Relaxed structures: In5PAs2Sb2

Hydrostatic pressure was applied to In5PAs2Sb2. The atoms and the lattice relaxed at each pressure.

In5PAs2Sb2 (R3m), relaxed in PBE+D3(BJ) (CP2K):
{"group": "R3m", "cell": {"a": 4.428, "c": 54.349}, "sites": [["As", "3a", 0, 0, 0.0033], ["As", "3a", 0, 0, 0.401], ["In", "3a", 0, 0, 0.0523], ["In", "3a", 0, 0, 0.249], ["In", "3a", 0, 0, 0.45], ["In", "3a", 0, 0, 0.6547], ["In", "3a", 0, 0, 0.8436], ["P", "3a", 0, 0, 0.7965], ["Sb", "3a", 0, 0, 0.1971], ["Sb", "3a", 0, 0, 0.6024]]}

In5PAs2Sb2 (R3m), at 0.5 GPa, relaxed in PBE (Quantum ESPRESSO):
{"group": "R3m", "cell": {"a": 4.45, "c": 54.628}, "sites": [["As", "3a", 0, 0, 0.599], ["As", "3a", 0, 0, 0.9967], ["In", "3a", 0, 0, 0.1563], ["In", "3a", 0, 0, 0.3454], ["In", "3a", 0, 0, 0.55], ["In", "3a", 0, 0, 0.751], ["In", "3a", 0, 0, 0.9477], ["P", "3a", 0, 0, 0.2033], ["Sb", "3a", 0, 0, 0.3977], ["Sb", "3a", 0, 0, 0.8029]]}

In5PAs2Sb2 (R3m), at 0.5 GPa, relaxed in PBE+D3(BJ) (CP2K):
{"group": "R3m", "cell": {"a": 4.413, "c": 54.175}, "sites": [["As", "3a", 0, 0, 0.5991], ["As", "3a", 0, 0, 0.9966], ["In", "3a", 0, 0, 0.1564], ["In", "3a", 0, 0, 0.3453], ["In", "3a", 0, 0, 0.55], ["In", "3a", 0, 0, 0.751], ["In", "3a", 0, 0, 0.9477], ["P", "3a", 0, 0, 0.2035], ["Sb", "3a", 0, 0, 0.3976], ["Sb", "3a", 0, 0, 0.8029]]}

In5PAs2Sb2 (R3m), at 1 GPa, relaxed in PBE (Quantum ESPRESSO):
{"group": "R3m", "cell": {"a": 4.434, "c": 54.447}, "sites": [["As", "3a", 0, 0, 0.0033], ["As", "3a", 0, 0, 0.401], ["In", "3a", 0, 0, 0.0523], ["In", "3a", 0, 0, 0.249], ["In", "3a", 0, 0, 0.45], ["In", "3a", 0, 0, 0.6546], ["In", "3a", 0, 0, 0.8437], ["P", "3a", 0, 0, 0.7966], ["Sb", "3a", 0, 0, 0.1971], ["Sb", "3a", 0, 0, 0.6023]]}

In5PAs2Sb2 (R3m), at 1 GPa, relaxed in PBE+D3(BJ) (CP2K):
{"group": "R3m", "cell": {"a": 4.398, "c": 54.01}, "sites": [["As", "3a", 0, 0, 0.5991], ["As", "3a", 0, 0, 0.9966], ["In", "3a", 0, 0, 0.1564], ["In", "3a", 0, 0, 0.3452], ["In", "3a", 0, 0, 0.55], ["In", "3a", 0, 0, 0.751], ["In", "3a", 0, 0, 0.9476], ["P", "3a", 0, 0, 0.2036], ["Sb", "3a", 0, 0, 0.3975], ["Sb", "3a", 0, 0, 0.8028]]}

In5PAs2Sb2 (R3m), at 2 GPa, relaxed in PBE (Quantum ESPRESSO):
{"group": "R3m", "cell": {"a": 4.405, "c": 54.107}, "sites": [["As", "3a", 0, 0, 0.599], ["As", "3a", 0, 0, 0.9967], ["In", "3a", 0, 0, 0.1564], ["In", "3a", 0, 0, 0.3454], ["In", "3a", 0, 0, 0.55], ["In", "3a", 0, 0, 0.751], ["In", "3a", 0, 0, 0.9476], ["P", "3a", 0, 0, 0.2035], ["Sb", "3a", 0, 0, 0.3976], ["Sb", "3a", 0, 0, 0.8028]]}

In5PAs2Sb2 (R3m), at 2 GPa, relaxed in PBE+D3(BJ) (CP2K):
{"group": "R3m", "cell": {"a": 4.372, "c": 53.698}, "sites": [["As", "3a", 0, 0, 0.599], ["As", "3a", 0, 0, 0.9966], ["In", "3a", 0, 0, 0.1565], ["In", "3a", 0, 0, 0.3452], ["In", "3a", 0, 0, 0.55], ["In", "3a", 0, 0, 0.7511], ["In", "3a", 0, 0, 0.9476], ["P", "3a", 0, 0, 0.2037], ["Sb", "3a", 0, 0, 0.3974], ["Sb", "3a", 0, 0, 0.8029]]}
